Relaxed structures: Fe6B2Si

One point defect at a time was put into Fe6B2Si: Si-on-B antisite (9-fold site); Fe vacancy (3-fold site). The perfect cell has 36 atoms. Its lattice was held, and the atoms relaxed.

Fe6B2Si (Immm), spin-polarized, relaxed in PBEsol:
{"group": "Immm", "cell": {"a": 6.58, "b": 6.778, "c": 7.524}, "sites": [["B", "4g", 0, 0.3552, 0], ["B", "4j", 0, 0.5, 0.3802], ["Fe", "8l", 0, 0.2039, 0.2444], ["Fe", "8m", 0.2011, 0.5, 0.1769], ["Fe", "8n", 0.2087, 0.3085, 0.5], ["Si", "2a", 0, 0, 0], ["Si", "2c", 0, 0, 0.5]]}

A neutral Si-on-B antisite (9-fold site) in Fe6B2Si (Immm), 36-atom cell, spin-polarized, relaxed in PBEsol:
36
Lattice="-6.5797 0 0 0 -6.7783 0 0 0 7.5239" pbc="T T T"
Si 0 0 0.002
Si -3.29 0 0.968
Fe -5.264 -3.389 1.33
Fe -1.316 -3.389 1.33
Fe 0 -5.396 1.851
Fe -3.29 -4.71 1.949
Fe -3.29 -2.068 1.949
Fe 0 -1.383 1.851
Fe -4.682 0 2.577
Fe -1.897 0 2.577
B 0 -3.389 2.867
B -3.29 -5.758 3.779
Fe -5.208 -4.673 3.772
Fe -1.372 -4.673 3.772
Si -3.29 -3.389 3.777
Fe -5.208 -2.105 3.772
Fe -1.372 -2.105 3.772
B -3.29 -1.02 3.779
Si 0 0 3.82
B 0 -3.389 4.662
Fe -4.619 0 5.098
Fe -1.96 0 5.098
Fe -3.29 -4.74 5.576
Fe -3.29 -2.039 5.576
Fe 0 -5.406 5.695
Fe 0 -1.372 5.695
Fe -5.267 -3.389 6.165
Fe -1.313 -3.389 6.165
B -3.29 0 6.516
Fe -4.708 -5.434 7.433
Fe -1.871 -5.434 7.433
Fe -4.708 -1.345 7.433
Fe -1.871 -1.345 7.433
B 0 -4.361 7.509
Si -3.29 -3.389 7.514
B 0 -2.417 7.509

A neutral Fe vacancy (3-fold site) in Fe6B2Si (Immm), 36-atom cell, spin-polarized, relaxed in PBEsol:
35
Lattice="-6.5797 0 0 0 -6.7783 0 0 0 7.5239" pbc="T T T"
Fe -1.926 -5.484 0.028
B -0.003 -4.372 0.001
Si -3.284 -3.389 0.019
B -0.003 -2.407 0.001
Fe -1.926 -1.294 0.028
B -3.368 0 0.945
Fe -5.255 -3.389 1.345
Fe -1.325 -3.389 1.354
Fe -6.542 -5.411 1.841
Fe -6.542 -1.367 1.841
Fe -3.397 -4.854 1.927
Fe -3.397 -1.925 1.927
Fe -2.012 0 2.431
B -6.567 -3.389 2.873
Fe -1.361 -4.704 3.742
Si -3.259 -3.389 3.742
Fe -1.361 -2.075 3.742
Si -6.479 0 3.724
B -3.306 -5.822 3.765
Fe -5.179 -4.706 3.785
Fe -5.179 -2.073 3.785
B -3.306 -0.956 3.765
B -6.573 -3.389 4.665
Fe -4.585 0 5.1
Fe -1.937 0 5.095
Fe -3.268 -4.765 5.594
Fe -3.268 -2.013 5.594
Fe -0.013 -5.399 5.679
Fe -0.013 -1.379 5.679
Fe -5.258 -3.389 6.196
Fe -1.316 -3.389 6.197
B -3.275 0 6.633
Fe -4.665 -5.48 7.46
Fe -4.665 -1.298 7.46
Si -0.006 0 7.513
